Trigonal ZrTaAlC from first principles

This crystal was derived from ZrTaAlC (P-3m1; itself made from TiTaAlC by substitution) by rearranging the Zr and Ta atoms into a pattern of space group P3m1.

The geometry is from PBE (GPAW, 550 eV cutoff) under symmetry constraints. Values from the machine-learned potential MACE-MPA-0 follow a separate relaxation.

Computing times, on virtual CPUs of a shared server
Method | k-points | One run
PBE (GPAW) | 11×11×1 | 2.2 min on 8 CPUs
MACE-MPA-0 | n/a | under 1 s on 1 CPU
One run is the wall time to compute the 16-atom cell from scratch, at fixed geometry with those k-points, plus any analysis of its bands, orbitals and charges, which differs between methods.

The density of states is a broadened average over interpolated bands, and can be 20% or more from the value at the Fermi level itself. The formation energy's elemental references include diamond-cubic C.

Trigonal, P3m1 (No. 156), with a = 3.194 Å, c = 28.586 Å
C 1a (0, 0, 0.2467), 1a (0, 0, 0.7474), 1a (0, 0, 0.9970), 1a (0, 0, 0.5088)
Al 1c (2/3, 1/3, 0.3780), 1c (2/3, 1/3, 0.8674), 1b (1/3, 2/3, 0.1266), 1b (1/3, 2/3, 0.6281)
Zr 1b (1/3, 2/3, 0.4621), 1b (1/3, 2/3, 0.9514), 1c (2/3, 1/3, 0.0427), 1b (1/3, 2/3, 0.2936)
Ta 1c (2/3, 1/3, 0.5509), 1c (2/3, 1/3, 0.2050), 1c (2/3, 1/3, 0.7047), 1b (1/3, 2/3, 0.7896)

Method | Formation energy (eV/atom) | Volume per atom (Å³) | Bulk modulus (GPa) | Density of states within 0.4 eV of E_F (states/eV per atom)
PBE | −0.639 | 15.79 | n/a | 0.36
MACE-MPA-0 | −0.611 | 15.66 | 152 | n/a

It has no band gap in PBE, and the states at the Fermi level are mainly Ta d and Zr d.

At 0 K, MACE-MPA-0 finds no imaginary vibration in a supercell of 64 atoms. In PBE another ordering, of space group P63mc, lies 24 meV/atom lower.